Computed properties of Ga2AlN2Sb (Cm)

Ga2AlN2Sb was modelled from Ga2AlN2P (Cm; itself made from GaN by substitution) by replacing P by Sb.

How was it computed?
VASP relaxed the cell in PBE, with PBE PAW potentials (N, Al, Ga_d, Sb), a 520 eV cutoff, Gaussian smearing of 0.1 eV. A copy was also relaxed with the machine-learned potential MACE-MPA-0.

Computing times, on virtual CPUs of a shared server
Method | k-points | One run
PBE (VASP) | 9×9×4 | not given
r2SCAN (GPAW) | 9×9×4 | 26 min on 8 CPUs
MACE-MPA-0 | n/a | under 1 s on 1 CPU
One run is the wall time to compute the 12-atom cell from scratch, at fixed geometry with those k-points, plus any analysis of its bands, orbitals and charges, which differs between methods.

An atom moved by 1.6 Å as the cell relaxed, so its bonds may not be those that it was built with. The cell's proportions changed by 32% as it relaxed. A machine-learned potential finds that this structure, once disturbed, distorts and gains at least 46 meV per atom. The density of states is a broadened average over interpolated bands, and can be 20% or more from the value at the Fermi level itself.

What does the calculation predict?
Property | PBE | MACE-MPA-0
Formation energy (eV/atom) | −0.254 | −0.325
Volume per atom (Å³) | 18.10 | 17.97
Bulk modulus (GPa) | n/a | 43
Density of states within 0.4 eV of E_F (states/eV per atom) | 0.16 | n/a

It has no band gap in PBE.

What is known of its stability?
At 0 K, MACE-MPA-0 finds it unstable, with imaginary vibration in a supercell of 48 atoms (down to 33i cm⁻¹).

Where are the atoms?
The crystal is monoclinic (Cm). Its primitive cell in POSCAR format:
Ga2AlN2Sb
1.0
0 -3.2732 0
-7.8353 1.6366 -0.5415
2.0129 0 -8.332
N Al Sb Ga
4 2 2 4
Direct
0.2111 0.4223 0.3717
0.9996 0.9991 0.8186
0.6455 0.291 0.6808
0.6219 0.2437 0.0561
0.5086 0.0173 0.9128
0.134 0.268 0.1711
0.9967 0.9934 0.3523
0.3405 0.681 0.0168
0.3409 0.6818 0.3417
0.6763 0.3526 0.4709
0.0674 0.1349 0.6583
0.7074 0.4149 0.8988